Crystal record: Ba2Pt2In (C2/c)

The starting structure is a calculated one, made by putting other elements into a structure from the Materials Project or the Crystallography Open Database and relaxing it with the learned potential PET-OMat.

How was it computed?
Our DFT code relaxed the cell in r2SCAN, with our DFT code's soft PAW datasets, plane waves to 500 eV, Gaussian smearing of 0.1 eV. That geometry also served for the hybrid HSE06 (our DFT code). A copy was also relaxed with PBEsol (our DFT code).

Computing times, on virtual CPUs of a shared Intel Xeon server
Method | k-points | One run
r2SCAN (our DFT code) | 6×6×4 | 2.5 min on 2 CPUs
r2SCAN (VASP) | 6×6×4 | not given
PBEsol (our DFT code) | 6×6×4 | 2.6 min on 1 CPU
r2SCAN+D3(BJ)-ATM (our DFT code) | 6×6×4 | 2.2 min on 1 CPU
HSE06 (our DFT code) | 6×6×4 | 3.1 min on 8 CPUs
HISS (our DFT code) | 6×6×4 | 2.7 min on 8 CPUs
One run is the wall time to compute the 10-atom cell from scratch, at fixed geometry with those k-points, plus any analysis of its bands, orbitals and charges, which differs between methods.

HSE06 tends to make a metal's bands too wide and its moments too large, so a GGA is often nearer to measurement. The density of states is a broadened average over interpolated bands, and can be 20% or more from the value at the Fermi level itself.

Where are the atoms?
The crystal is monoclinic, C2/c (No. 15), with a = 10.585 Å, b = 6.316 Å, c = 8.485 Å, β = 102.9°. Its sites are In 4e (0, 0.623, 1/4); Ba 8f (0.1461, 0.142, 0.144); Pt 8f (0.1382, 0.637, 0.001).

What does the calculation predict?
Formation energy (eV/atom): r2SCAN gives −0.848, PBEsol gives −0.725
Volume per atom (Å³): r2SCAN gives 27.64, PBEsol gives 26.50
Bulk modulus (GPa): PBEsol gives 61
Density of states at E_F (states/eV per atom): r2SCAN gives 0.37, HSE06 gives 0.29, PBEsol gives 0.43
Shear modulus (GPa): PBEsol gives 23
Debye temperature from elasticity (K): PBEsol gives 173

It has no band gap in r2SCAN. It has none in HSE06 or HISS either.

What is known of its stability?
At 0 K, PBEsol finds no imaginary vibration at the zone centre, though the machine-learned potential MACE-MPA-0 finds a vibration that is very soft or unstable.